Relaxed structures: ZnWO4

Films of ZnWO4 with (001) faces were cut to different thicknesses. Each has the bulk's composition, and bare surfaces. The in-plane lattice was held at the bulk's, and all atoms relaxed.

The (001) surface of ZnWO4 (P2/c), 5.0 Å film, relaxed in PBE (GPAW):
12
Lattice="4.7277 0 0 0 5.8076 0 0 0 17.3432" pbc="T T F"
O 3.643 0.002 6.548
O 3.643 2.902 6.548
W 4.149 1.452 7.459
Zn 2.816 4.356 7.492
O 1.186 1.452 7.747
O 1.043 4.356 8.201
O 3.532 1.451 9.142
O 3.389 4.355 9.596
Zn 1.759 1.452 9.851
W 0.426 4.356 9.884
O 0.932 2.906 10.795
O 0.932 5.806 10.795

The (001) surface of ZnWO4 (P2/c), 7.5 Å film, relaxed in PBE (GPAW):
18
Lattice="4.7277 0 0 0 5.8076 0 0 0 19.8318" pbc="T T F"
O 3.606 5.595 6.369
O 3.259 2.64 6.525
Zn 2.449 4.22 7.29
W 3.992 1.229 7.351
O 0.984 1.55 7.448
O 0.956 4.75 8.391
O 3.519 0.618 9.08
O 3.469 3.413 9.125
Zn 2.268 1.934 9.916
W 4.632 4.595 9.916
O 1.068 3.413 10.707
O 1.017 0.618 10.751
O 3.581 4.75 11.44
O 3.553 1.55 12.384
W 0.545 1.229 12.481
Zn 2.087 4.22 12.542
O 1.278 2.64 13.306
O 0.931 5.595 13.463

The (001) surface of ZnWO4 (P2/c), 10.0 Å film, relaxed in PBE (GPAW):
24
Lattice="4.7277 0 0 0 5.8076 0 0 0 22.3204" pbc="T T F"
O 3.857 0.233 6.362
O 3.359 3.052 6.467
Zn 2.735 4.674 7.315
W 4.094 1.693 7.371
O 1.064 2.088 7.742
O 1.144 5.17 8.357
O 3.447 1.114 8.978
O 3.546 3.984 9.084
Zn 1.916 1.971 9.779
W 0.2 4.86 9.855
O 1.172 3.58 10.62
O 0.798 0.675 10.766
O 3.7 5.133 11.554
O 3.326 2.228 11.701
W 4.298 0.947 12.465
Zn 2.582 3.837 12.541
O 0.952 1.824 13.236
O 1.052 4.693 13.343
O 3.354 0.637 13.964
O 3.434 3.72 14.578
W 0.404 4.114 14.949
Zn 1.764 1.134 15.005
O 1.14 2.755 15.853
O 0.641 5.574 15.958
